Co2Pt2Ni7 (C2/m)

The starting structure is a calculated one from the Alexandria database (agm005569302).

Structure relaxed by r2SCAN in a DFT program. Also run on that structure: the hybrid HSE06. Relaxed separately: PBEsol.

Computing times, on virtual CPUs of a shared Intel Xeon server
Method | k-points | One run
r2SCAN | 9×9×4 | 1.9 min on 6 CPUs
PBEsol | 9×9×4 | 2 min on 4 CPUs
r2SCAN (second run) | 9×9×4 | 2.3 min on 2 CPUs
HSE06 | 9×9×4 | 4 min on 16 CPUs
One run is the wall time to compute the 11-atom cell from scratch, at fixed geometry with those k-points, plus any analysis of its bands, orbitals and charges, which differs between methods.

r2SCAN tends to overstate a metal's moments. HSE06 tends to make a metal's bands too wide and its moments too large, so a GGA is often nearer to measurement. The density of states is a broadened average over interpolated bands, and can be 20% or more from the value at the Fermi level itself. Bulk Co2Pt2Ni7 was computed with parallel spins. At its relaxed geometry under PBEsol, the lower of two antiparallel starts ends within 15 meV per magnetic atom, so the true order is left open.

The crystal is monoclinic (C2/m). Its primitive cell in fractional coordinates:
a, b, c = 4.354, 4.354, 9.239 Å; α, β, γ = 104.38°, 104.38°, 48.95°
Co 0.3609 0.3609 0.5408
Co 0.6391 0.6391 0.4592
Ni 0 0 0
Ni 0.0895 0.0895 0.6277
Ni 0.9105 0.9105 0.3723
Ni 0.1801 0.1801 0.2846
Ni 0.8199 0.8199 0.7154
Ni 0.4601 0.4601 0.1972
Ni 0.5399 0.5399 0.8028
Pt 0.2722 0.2722 0.8989
Pt 0.7278 0.7278 0.1011

Property | Method and value
Formation energy (eV/atom) | r2SCAN gives −0.046, PBEsol gives −0.028
Spin moment per atom (μB) | r2SCAN gives 0.89, HSE06 gives 0.96, PBEsol gives 0.78
Volume per atom (Å³) | r2SCAN gives 11.55, PBEsol gives 11.34
Bulk modulus (GPa) | PBEsol gives 240
Density of states within 0.4 eV of E_F (states/eV per atom) | r2SCAN gives 1.03, HSE06 gives 0.32, PBEsol gives 1.34

It has no band gap in r2SCAN, and the states at the Fermi level are mainly Ni d. It has none in HSE06 either.

At 0 K, PBEsol finds no imaginary vibration at the zone centre.